Relaxed structures: AgCu2Sb

Hydrostatic pressure was applied to AgCu2Sb. The atoms and the lattice relaxed at each pressure.

AgCu2Sb (F-43m), unstable to distortion according to a learned potential, relaxed in SCAN (GPAW):
{"group": "F-43m", "cell": {"a": 6.401}, "sites": [["Ag", "4d", 0.25, 0.25, 0.75], ["Cu", "4b", 0, 0, 0.5], ["Cu", "4c", 0.25, 0.25, 0.25], ["Sb", "4a", 0, 0, 0]]}

AgCu2Sb (F-43m), at 2 GPa, relaxed in r2SCAN (VASP):
{"group": "F-43m", "cell": {"a": 6.387}, "sites": [["Ag", "4d", 0.25, 0.25, 0.75], ["Cu", "4b", 0, 0, 0.5], ["Cu", "4c", 0.25, 0.25, 0.25], ["Sb", "4a", 0, 0, 0]]}

AgCu2Sb (F-43m), at 2 GPa, relaxed in PBEsol (GPAW):
{"group": "F-43m", "cell": {"a": 6.337}, "sites": [["Ag", "4d", 0.25, 0.25, 0.75], ["Cu", "4b", 0, 0, 0.5], ["Cu", "4c", 0.25, 0.25, 0.25], ["Sb", "4a", 0, 0, 0]]}

AgCu2Sb (F-43m), at 2 GPa, relaxed in LDA (Quantum ESPRESSO):
{"group": "F-43m", "cell": {"a": 6.263}, "sites": [["Ag", "4d", 0.25, 0.25, 0.75], ["Cu", "4b", 0, 0, 0.5], ["Cu", "4c", 0.25, 0.25, 0.25], ["Sb", "4a", 0, 0, 0]]}

AgCu2Sb (F-43m), at 2 GPa, relaxed in SCAN (GPAW):
{"group": "F-43m", "cell": {"a": 6.361}, "sites": [["Ag", "4d", 0.25, 0.25, 0.75], ["Cu", "4b", 0, 0, 0.5], ["Cu", "4c", 0.25, 0.25, 0.25], ["Sb", "4a", 0, 0, 0]]}

AgCu2Sb (F-43m), at 4 GPa, relaxed in r2SCAN (VASP):
{"group": "F-43m", "cell": {"a": 6.35}, "sites": [["Ag", "4d", 0.25, 0.25, 0.75], ["Cu", "4b", 0, 0, 0.5], ["Cu", "4c", 0.25, 0.25, 0.25], ["Sb", "4a", 0, 0, 0]]}

AgCu2Sb (F-43m), at 4 GPa, relaxed in PBEsol (GPAW):
{"group": "F-43m", "cell": {"a": 6.302}, "sites": [["Ag", "4d", 0.25, 0.25, 0.75], ["Cu", "4b", 0, 0, 0.5], ["Cu", "4c", 0.25, 0.25, 0.25], ["Sb", "4a", 0, 0, 0]]}

AgCu2Sb (F-43m), at 4 GPa, relaxed in LDA (Quantum ESPRESSO):
{"group": "F-43m", "cell": {"a": 6.233}, "sites": [["Ag", "4d", 0.25, 0.25, 0.75], ["Cu", "4b", 0, 0, 0.5], ["Cu", "4c", 0.25, 0.25, 0.25], ["Sb", "4a", 0, 0, 0]]}

AgCu2Sb (F-43m), at 4 GPa, relaxed in SCAN (GPAW):
{"group": "F-43m", "cell": {"a": 6.325}, "sites": [["Ag", "4d", 0.25, 0.25, 0.75], ["Cu", "4b", 0, 0, 0.5], ["Cu", "4c", 0.25, 0.25, 0.25], ["Sb", "4a", 0, 0, 0]]}

AgCu2Sb (F-43m), at 6 GPa, relaxed in r2SCAN (VASP):
{"group": "F-43m", "cell": {"a": 6.316}, "sites": [["Ag", "4d", 0.25, 0.25, 0.75], ["Cu", "4b", 0, 0, 0.5], ["Cu", "4c", 0.25, 0.25, 0.25], ["Sb", "4a", 0, 0, 0]]}

AgCu2Sb (F-43m), at 6 GPa, relaxed in PBEsol (GPAW):
{"group": "F-43m", "cell": {"a": 6.27}, "sites": [["Ag", "4d", 0.25, 0.25, 0.75], ["Cu", "4b", 0, 0, 0.5], ["Cu", "4c", 0.25, 0.25, 0.25], ["Sb", "4a", 0, 0, 0]]}

AgCu2Sb (F-43m), at 6 GPa, relaxed in LDA (Quantum ESPRESSO):
{"group": "F-43m", "cell": {"a": 6.205}, "sites": [["Ag", "4d", 0.25, 0.25, 0.75], ["Cu", "4b", 0, 0, 0.5], ["Cu", "4c", 0.25, 0.25, 0.25], ["Sb", "4a", 0, 0, 0]]}

AgCu2Sb (F-43m), at 6 GPa, relaxed in SCAN (GPAW):
{"group": "F-43m", "cell": {"a": 6.292}, "sites": [["Ag", "4d", 0.25, 0.25, 0.75], ["Cu", "4b", 0, 0, 0.5], ["Cu", "4c", 0.25, 0.25, 0.25], ["Sb", "4a", 0, 0, 0]]}
